Relaxed structures: In2SeS

In In2SeS, one Se atom in 7 was replaced by Te or I. All runs used one cell of 28 atoms, in which the atoms and the lattice relaxed.

Te substituting for Se in In2SeS (R3m), 1 in 7, relaxed in PBE+D3(BJ) (VASP):
{"group": "R3", "cell": {"a": 10.53, "c": 24.675}, "sites": [["In", "3a", 0, 0, 0.6036], ["In", "3a", 0, 0, 0.7167], ["In", "9b", 0.0441, 0.808, 0.2704], ["In", "9b", 0.0464, 0.8098, 0.3838], ["In", "9b", 0.1368, 0.421, 0.6039], ["In", "9b", 0.1409, 0.4272, 0.717], ["S", "3a", 0, 0, 0.0949], ["S", "9b", 0.0471, 0.8086, 0.7625], ["S", "9b", 0.1427, 0.4294, 0.0969], ["Se", "9b", 0.0446, 0.8089, 0.5504], ["Se", "9b", 0.1423, 0.432, 0.8833], ["Te", "3a", 0, 0, 0.8764]]}

I substituting for Se in In2SeS (R3m), 1 in 7, spin-polarized, relaxed in PBE+D3(BJ) (VASP):
{"group": "R3", "cell": {"a": 10.593, "c": 24.608}, "sites": [["I", "3a", 0, 0, 0.8833], ["In", "3a", 0, 0, 0.5995], ["In", "3a", 0, 0, 0.7137], ["In", "9b", 0.0445, 0.8078, 0.2686], ["In", "9b", 0.0468, 0.8105, 0.3829], ["In", "9b", 0.1185, 0.3976, 0.6078], ["In", "9b", 0.1413, 0.4256, 0.7217], ["S", "3a", 0, 0, 0.0969], ["S", "9b", 0.0413, 0.8087, 0.7619], ["S", "9b", 0.145, 0.4323, 0.0964], ["Se", "9b", 0.046, 0.8073, 0.5471], ["Se", "9b", 0.1427, 0.4307, 0.8811]]}
